Relaxed structures: Ag2CuAl2

Biaxial strain was applied to Ag2CuAl2 in the (001) plane. Positive strain is tensile. Indices refer to the conventional cell of the ordered crystal (Immm). The atoms and the rest of the lattice relaxed, so that the only stress is the imposed one.

Ag2CuAl2 (Immm), -1% biaxial strain in the (001) plane, relaxed in PBE (VASP):
{"group": "Immm", "cell": {"a": 2.951, "b": 3.885, "c": 13.695}, "sites": [["Ag", "4i", 0, 0, 0.3972], ["Al", "4i", 0, 0, 0.1933], ["Cu", "2a", 0, 0, 0]]}

Ag2CuAl2 (Immm), -0.5% biaxial strain in the (001) plane, relaxed in PBE (VASP):
{"group": "Immm", "cell": {"a": 2.966, "b": 3.905, "c": 13.639}, "sites": [["Ag", "4i", 0, 0, 0.397], ["Al", "4i", 0, 0, 0.1932], ["Cu", "2a", 0, 0, 0]]}

Ag2CuAl2 (Immm), +0.5% biaxial strain in the (001) plane, relaxed in PBE (VASP):
{"group": "Immm", "cell": {"a": 2.996, "b": 3.944, "c": 13.545}, "sites": [["Ag", "4i", 0, 0, 0.3966], ["Al", "4i", 0, 0, 0.1928], ["Cu", "2a", 0, 0, 0]]}

Ag2CuAl2 (Immm), +1% biaxial strain in the (001) plane, relaxed in PBE (VASP):
{"group": "Immm", "cell": {"a": 3.011, "b": 3.963, "c": 13.502}, "sites": [["Ag", "4i", 0, 0, 0.3964], ["Al", "4i", 0, 0, 0.1927], ["Cu", "2a", 0, 0, 0]]}

Ag2CuAl2 (Immm), +1% biaxial strain in the (001) plane, other dimensions held, relaxed in PBE (VASP):
{"group": "Immm", "cell": {"a": 3.011, "b": 3.963, "c": 13.59}, "sites": [["Ag", "4i", 0, 0, 0.3966], ["Al", "4i", 0, 0, 0.1927], ["Cu", "2a", 0, 0, 0]]}
